Relaxed structures: MoP

One point defect at a time was put into MoP: Mo vacancy; B interstitial. The perfect cell has 36 atoms. Its lattice was held, and the atoms relaxed.

A neutral B interstitial in MoP (P3m1), 36-atom cell, relaxed in PBE (VASP):
{"group": "R3m", "cell": {"a": 9.726, "c": 19.168}, "sites": [["B", "3a", 0, 0, 0.1958], ["Mo", "9b", 0.2186, 0.1093, 0.6128], ["Mo", "9b", 0.2195, 0.1097, 0.4444], ["Mo", "9b", 0.2211, 0.1106, 0.1135], ["Mo", "9b", 0.2219, 0.111, 0.2776], ["Mo", "9b", 0.222, 0.444, 0.6127], ["Mo", "9b", 0.2222, 0.4443, 0.4457], ["P", "9b", 0.0958, 0.5479, 0.8622], ["P", "9b", 0.1092, 0.5546, 0.0286], ["P", "9b", 0.1105, 0.221, 0.8624], ["P", "9b", 0.1106, 0.5553, 0.1954], ["P", "9b", 0.1109, 0.5554, 0.3629], ["P", "9b", 0.1111, 0.5556, 0.6952]]}
